Crystal record: In2AuSn (P-3m1)

In2AuSn was derived from In2CuSn (P-3m1; itself made from In by substitution) by replacing Cu by Au.

Method
The geometry is from PBE (VASP, 500 eV cutoff) under symmetry constraints.

Computing times, on virtual CPUs of a shared server
Method | k-points | One run
PBE (VASP) | 12×12×4 | 4.1 min on 1 CPU
One run is the wall time to compute the 4-atom cell from scratch, at fixed geometry with those k-points, plus any analysis of its bands, orbitals and charges, which differs between methods.

The cell's proportions changed by 29% as it relaxed. A machine-learned potential finds that this structure, once disturbed, distorts and gains at least 28 meV per atom. The density of states is a broadened average over interpolated bands, and can be 20% or more from the value at the Fermi level itself. The Fermi velocity is from interpolated bands, which at times puts it 10 to 20% too low.

Structure
{"space_group": "P-3m1 (No. 164)", "abc_angstrom": [3.92, 3.92, 8.017], "angles": [90, 90, 120], "sites": [["Au", "1b", 0, 0, 0.5], ["In", "2d", 0.3333, 0.6667, 0.286], ["Sn", "1a", 0, 0, 0]]}

Properties
Method | Formation energy (eV/atom) | Volume per atom (Å³) | Density of states at E_F (states/eV per atom) | Mean Fermi velocity (10⁵ m/s)
PBE | −0.040 | 26.67 | 0.46 | 9.2

It has no band gap in PBE. Local-orbital PBE in the program SIESTA has no result, as it relaxes the crystal to another structure. The machine-learned potential SevenNet-0 has no result, as it relaxes the crystal to another structure.